Crystal record: MgNb2Ti (P4/mmm)

MgNb2Ti was derived from MgZr2Ti (P4/mmm) by replacing Zr by Nb.

Method
r2SCAN: meta-GGA DFT (our DFT code), gave the structure
HSE06: hybrid DFT (our DFT code), relaxed for itself
PBEsol: plane-wave DFT (our DFT code), relaxed for itself

Computing times, on virtual CPUs of a shared AMD EPYC server
Method | k-points | One run
r2SCAN (our DFT code) | 12×12×4 | 30 s on 1 CPU
r2SCAN (VASP) | 12×12×4 | not given
PBEsol (our DFT code) | 12×12×4 | 22 s on 1 CPU
r2SCAN-L (VASP) | 12×12×4 | not given
LAK (VASP) | 12×12×4 | not given
HSE06 (our DFT code) | 10×10×3 | 32 s on 2 CPUs
HISS+SOC (our DFT code) | 10×10×3 | 91 s on 8 CPUs
RPA@r2SCAN (VASP) | n/a | not given
One run is the wall time to compute the 4-atom cell from scratch, at fixed geometry with those k-points, plus any analysis of its bands, orbitals and charges, which differs between methods. The RPA's time for a cell covers about twenty starts of its program, on the primitive cell and several k-meshes, which count as one run.

A machine-learned potential finds that this structure, once disturbed, distorts and gains at least 39 meV per atom. The Fermi velocity is from interpolated bands, which at times puts it 10 to 20% too low. HSE06 tends to make a metal's bands too wide and its moments too large, so a GGA is often nearer to measurement. The density of states is a broadened average over interpolated bands, and can be 20% or more from the value at the Fermi level itself.

Structure
data_MgNb2Ti
_symmetry_space_group_name_H-M 'P4/mmm'
_symmetry_Int_Tables_number 123
_cell_length_a 2.78
_cell_length_b 2.78
_cell_length_c 9.524
_cell_angle_alpha 90
_cell_angle_beta 90
_cell_angle_gamma 90
loop_
_atom_site_label
_atom_site_fract_x
_atom_site_fract_y
_atom_site_fract_z
Mg1 0 0 0
Ti1 0 0 0.5
Nb1 0.5 0.5 0.2616

Properties
Property | r2SCAN | HSE06 | PBEsol
Formation energy (eV/atom) | 0.132 | 0.144 | 0.152
Volume per atom (Å³) | 18.40 | 18.36 | 17.90
Density of states at E_F (states/eV per atom) | 0.95 | 0.73 | 1.02
Highest phonon at Γ (cm⁻¹) | 242 | 256 | 243
Mean Fermi velocity (10⁵ m/s) | 2.8 | 2.8 | 2.7

It has no band gap in r2SCAN, and the states at the Fermi level are mainly Nb d and Ti d. It has none in HSE06 or HISS+SOC either. With 16×16×5 k-points in place of 12×12×4, r2SCAN gives a mean Fermi velocity of 3.1 × 10⁵ m/s.

Stability
At 0 K, r2SCAN finds no imaginary vibration at the zone centre, though PBEsol finds it unstable against strain. In r2SCAN it is unstable against its elements. The RPA's numerical error is about 5 meV per atom in a crystal with a clear gap and 15 in one without, or at times three times that, so it doesn't resolve smaller differences. In RPA@r2SCAN (VASP), at the r2SCAN geometry, this crystal's formation energy from the elements is 0.148 eV/atom.